Relaxed structures: Na3OCl

One point defect at a time was put into Na3OCl: O vacancy; Na vacancy. The perfect cell has 35 atoms. Its lattice was held, and the atoms relaxed.

Na3OCl (Pm-3m), relaxed in PBEsol (Quantum ESPRESSO):
{"group": "Pm-3m", "cell": {"a": 4.49}, "sites": [["Cl", "1b", 0.5, 0.5, 0.5], ["Na", "3d", 0, 0, 0.5], ["O", "1a", 0, 0, 0]]}

A neutral O vacancy in Na3OCl (Pm-3m), 35-atom cell, relaxed in r2SCAN (VASP):
{"group": "R-3", "cell": {"a": 16.677, "c": 7.72}, "sites": [["Cl", "3b", 0, 0, 0.5], ["Cl", "18f", 0.0486, 0.2427, 0.1701], ["Na", "9d", 0, 0.5, 0.5], ["Na", "18f", 0.0236, 0.6202, 0.8334], ["Na", "18f", 0.0248, 0.1217, 0.8268], ["Na", "18f", 0.0733, 0.8562, 0.4973], ["O", "18f", 0.048, 0.2389, 0.6658]]}

A neutral O vacancy in Na3OCl (Pm-3m), 35-atom cell, relaxed in PBEsol (Quantum ESPRESSO):
{"group": "R-3", "cell": {"a": 16.799, "c": 7.777}, "sites": [["Cl", "3b", 0, 0, 0.5], ["Cl", "18f", 0.0482, 0.2411, 0.1687], ["Na", "9d", 0, 0.5, 0.5], ["Na", "18f", 0.023, 0.6201, 0.8354], ["Na", "18f", 0.024, 0.1221, 0.8269], ["Na", "18f", 0.0725, 0.8558, 0.4992], ["O", "18f", 0.0481, 0.2393, 0.665]]}

A neutral Na vacancy in Na3OCl (Pm-3m), 35-atom cell, spin-polarized, relaxed in r2SCAN (VASP):
34
Lattice="-6.3033 -3.6392 2.5733 -3.1516 5.4588 -7.7199 -3.1516 -5.4588 -7.7199" pbc="T T T"
Na -8.096 -2.925 -11.604
Cl -6.245 -0.01 -11.489
Na -11.282 -2.572 -11.409
Na -4.902 -2.634 -11.443
O -9.487 -1.797 -10.267
Cl -6.362 -3.629 -9.097
Na -7.705 -1.006 -9.144
Na -9.455 -3.639 -9.007
Na -4.51 -0.715 -8.983
Na -6.438 1.847 -8.94
Na -10.749 -0.78 -8.707
O -9.423 -5.481 -7.746
O -6.264 -0.05 -7.732
Na -6.02 -2.022 -6.68
Na -7.628 -4.706 -6.604
Cl -3.099 -1.722 -6.485
Na -9.46 -7.291 -6.434
Cl -9.41 -1.866 -6.422
Na -4.727 0.91 -6.433
Cl -6.356 3.542 -6.381
Na -7.894 0.656 -6.341
Na -3.434 3.841 -6.186
O -9.44 1.771 -5.171
O -6.318 -3.591 -5.122
O -3.191 1.87 -5.135
Na -4.407 -2.905 -4.132
Na -7.864 -2.476 -3.953
Na -6.298 -5.446 -3.86
Cl -6.348 0.046 -3.871
Na -3.017 -0.028 -3.927
O -3.152 -1.82 -2.573
Na -5.009 -1.04 -1.587
Cl -6.303 -3.639 -1.287
Na -1.896 -0.735 -1.014

A neutral Na vacancy in Na3OCl (Pm-3m), 35-atom cell, spin-polarized, relaxed in PBEsol (Quantum ESPRESSO):
34
Lattice="-6.3495 -3.6659 2.5922 -3.1748 5.4988 -7.7765 -3.1748 -5.4988 -7.7765" pbc="T T T"
Na -8.162 -2.927 -11.701
Cl -6.274 -0.008 -11.556
Na -4.932 -2.656 -11.531
Na -11.377 -2.588 -11.505
O -9.562 -1.807 -10.35
Cl -6.425 -3.658 -9.181
Na -7.767 -1.01 -9.207
Na -9.524 -3.666 -9.073
Na -4.537 -0.739 -9.037
Na -6.451 1.858 -9.001
Na -10.854 -0.794 -8.796
O -9.486 -5.525 -7.796
O -6.305 -0.064 -7.785
Na -6.056 -2.052 -6.712
Na -7.671 -4.744 -6.64
Na -9.502 -7.372 -6.498
Cl -9.524 -1.877 -6.482
Cl -3.13 -1.723 -6.502
Na -4.762 0.916 -6.48
Cl -6.394 3.556 -6.459
Na -7.943 0.655 -6.382
Na -3.468 3.885 -6.249
O -9.485 1.779 -5.222
O -3.219 1.897 -5.176
O -6.389 -3.612 -5.147
Na -4.484 -2.925 -4.136
Na -7.931 -2.488 -3.987
Na -3.073 -0.025 -3.96
Na -6.371 -5.458 -3.871
Cl -6.349 0.044 -3.887
O -3.175 -1.833 -2.592
Na -5.02 -1.039 -1.573
Cl -6.35 -3.666 -1.296
Na -1.865 -0.741 -1.049
